Relaxed structures: HfGeSe

In HfGeSe, every Se atom was replaced by S or Te. Each began in the structure of HfGeSe, and the atoms and the lattice relaxed within its symmetry.

HfGeSe (P4/nmm), relaxed in PBEsol (VASP):
{"group": "P4/nmm", "origin": 2, "cell": {"a": 3.673, "c": 8.125}, "sites": [["Ge", "2a", 0.25, 0.75, 0], ["Hf", "2c", 0.25, 0.25, 0.7374], ["Se", "2c", 0.25, 0.25, 0.3811]]}

HfGeSe (P4/nmm), relaxed in LDA (Quantum ESPRESSO):
{"group": "P4/nmm", "origin": 2, "cell": {"a": 3.643, "c": 8.064}, "sites": [["Ge", "2a", 0.25, 0.75, 0], ["Hf", "2c", 0.25, 0.25, 0.7372], ["Se", "2c", 0.25, 0.25, 0.3811]]}

HfGeS (P4/nmm), relaxed in PBEsol (VASP):
{"group": "P4/nmm", "origin": 2, "cell": {"a": 3.584, "c": 7.874}, "sites": [["Ge", "2a", 0.25, 0.75, 0], ["Hf", "2c", 0.25, 0.25, 0.7244], ["S", "2c", 0.25, 0.25, 0.3809]]}

HfGeS (P4/nmm), relaxed in LDA (Quantum ESPRESSO):
{"group": "P4/nmm", "origin": 2, "cell": {"a": 3.556, "c": 7.821}, "sites": [["Ge", "2a", 0.25, 0.75, 0], ["Hf", "2c", 0.25, 0.25, 0.7244], ["S", "2c", 0.25, 0.25, 0.381]]}

HfGeTe (P4/nmm), relaxed in PBEsol (VASP):
{"group": "P4/nmm", "origin": 2, "cell": {"a": 3.842, "c": 8.405}, "sites": [["Ge", "2a", 0.25, 0.75, 0], ["Hf", "2c", 0.25, 0.25, 0.7527], ["Te", "2c", 0.25, 0.25, 0.3798]]}

HfGeTe (P4/nmm), relaxed in LDA (Quantum ESPRESSO):
{"group": "P4/nmm", "origin": 2, "cell": {"a": 3.813, "c": 8.354}, "sites": [["Ge", "2a", 0.25, 0.75, 0], ["Hf", "2c", 0.25, 0.25, 0.7531], ["Te", "2c", 0.25, 0.25, 0.3799]]}

HfGeTe (P4/nmm), held on the lattice of HfGeSe, relaxed in PBEsol (VASP):
{"group": "P4/nmm", "origin": 2, "cell": {"a": 3.672, "c": 8.128}, "sites": [["Ge", "2a", 0.25, 0.75, 0], ["Hf", "2c", 0.25, 0.25, 0.7513], ["Te", "2c", 0.25, 0.25, 0.3826]]}

HfGeTe (P4/nmm), held on the lattice of HfGeSe, relaxed in LDA (Quantum ESPRESSO):
{"group": "P4/nmm", "origin": 2, "cell": {"a": 3.642, "c": 8.068}, "sites": [["Ge", "2a", 0.25, 0.75, 0], ["Hf", "2c", 0.25, 0.25, 0.7518], ["Te", "2c", 0.25, 0.25, 0.3826]]}
